Tetragonal RbNaIn2Si2 from first principles

RbNaIn2Si2 was modelled from RbNaAl2Si2 (P4mm) by replacing Al by In.

VASP relaxed the cell in r2SCAN, with PBE PAW potentials (Na_pv, Si, Rb_sv, In_d), a 450 eV cutoff, Gaussian smearing of 0.1 eV. A copy was also relaxed with PBEsol (VASP), the machine-learned potential PET-OMat-S and BEEF-vdW (VASP).

Computing times, on virtual CPUs of a shared Intel Xeon server
Method | k-points | One run
r2SCAN (VASP) | 9×9×5 | not given
r2SCAN (GPAW) | 9×9×5 | 2.1 min on 6 CPUs
PBEsol (VASP) | 9×9×5 | not given
BEEF-vdW (VASP) | 9×9×5 | not given
HSE06 (VASP) | 8×8×6 | not given
HSE12s (VASP) | 5×5×3 | not given
PET-OMat-S | n/a | under 1 s on 1 CPU
One run is the wall time to compute the 6-atom cell from scratch, at fixed geometry with those k-points, plus any analysis of its bands, orbitals and charges, which differs between methods. HSE06 (VASP) takes its exact exchange from every second k-point along each axis.

BEEF-vdW is a GGA with nonlocal correlation for dispersion forces, fitted with surface chemistry in mind. The density of states is a broadened average over interpolated bands, and can be 20% or more from the value at the Fermi level itself.

{"space_group": "P4mm (No. 99)", "abc_angstrom": [4.509, 4.509, 8.46], "angles": [90, 90, 90], "sites": [["Na", "1b", 0.5, 0.5, 0.3244], ["In", "2c", 0, 0.5, 0.624], ["Si", "1a", 0, 0, 0.4225], ["Si", "1b", 0.5, 0.5, 0.8173], ["Rb", "1a", 0, 0, 0.9946]]}

Property | r2SCAN | PBEsol | PET-OMat-S | BEEF-vdW
Formation energy (eV/atom) | −0.007 | 0.039 | 0.058 | 0.096
Volume per atom (Å³) | 28.66 | 27.71 | 29.65 | 30.00
Bulk modulus (GPa) | n/a | n/a | 22 | n/a
Density of states at E_F (states/eV per atom) | 0.16 | 0.17 | n/a | 0.20

It has no band gap in r2SCAN, and the states at the Fermi level are mainly Si p and In s. It has none in HSE06 either.

At 0 K, PET-OMat-S finds no imaginary vibration in a supercell of 48 atoms.